Computed properties of Ag4Al3InSe8 (C2)

This crystal was modelled from AgInSe2 (I-42d) by replacing 75% of the In by Al in an ordered pattern.

How was it computed?
VASP relaxed the cell in HSE06, with PBE PAW potentials (Al, Se, Ag, In_d), a 450 eV cutoff, Gaussian smearing of 0.02 eV, 25% exact exchange screened at 0.2 1/Å, and energies, forces and stresses corrected to twice the k-points along each axis by r2SCAN's change. A copy was also relaxed with r2SCAN (VASP).

Computing times, on virtual CPUs of a shared Intel Xeon server
Method | k-points | One run
HSE06 (VASP) | 3×3×2 | 20 min on 16 CPUs
r2SCAN (VASP) | 4×4×3 | 3.5 min on 4 CPUs
One run is the wall time to compute the 16-atom cell from scratch, at fixed geometry with those k-points, plus any analysis of its bands, orbitals and charges, which differs between methods. Semilocal runs correct the energies, forces and stresses of HSE06 (VASP) for a coarse k-mesh, and a single run's time leaves them out.

The HSE06 k-mesh is coarse, which can put its gap about 0.05 eV off.

Where are the atoms?
The crystal is monoclinic (C2). Its primitive cell in extended XYZ format, in Å:
16
Lattice="-3.0238 3.0237 5.5927 3.0238 -3.0237 5.5927 6.0498 6.0497 0" pbc="T T T"
Se 1.426 1.375 4.311
Se 4.534 4.292 9.749
Se 1.406 4.604 6.92
Se 7.291 4.561 6.984
Se 1.599 1.65 9.904
Se 4.54 4.783 4.157
Se -1.405 1.445 6.92
Se 4.807 1.49 6.984
Ag 3.024 0.001 8.355
Ag 6.049 3.025 2.841
Ag 8.982 3.031 5.589
Ag 3.117 3.02 5.589
In 3.024 0.001 2.812
Al 6.049 3.025 8.368
Al 5.993 6.048 5.592
Al 0.058 6.05 5.592

What does the calculation predict?
Property | HSE06 | r2SCAN
Band gap (eV) | 1.90 | 1.33
Formation energy (eV/atom) | −0.718 | −0.686
Volume per atom (Å³) | 25.58 | 25.39

In HSE06 the gap is direct in this ordered cell; the valence edge is mainly Se p and Ag d; the conduction edge is mainly Se s and Ag s. PBEsol in the program VASP disagrees on the band gap, giving 0.71 eV.

What is known of its stability?
At 0 K, the machine-learned potential PET-OMat-S finds no imaginary vibration at the zone centre. Its HSE06 energy of mixing from AgInSe2 and AgAlSe2 in the I-42d structure is +4 meV/atom.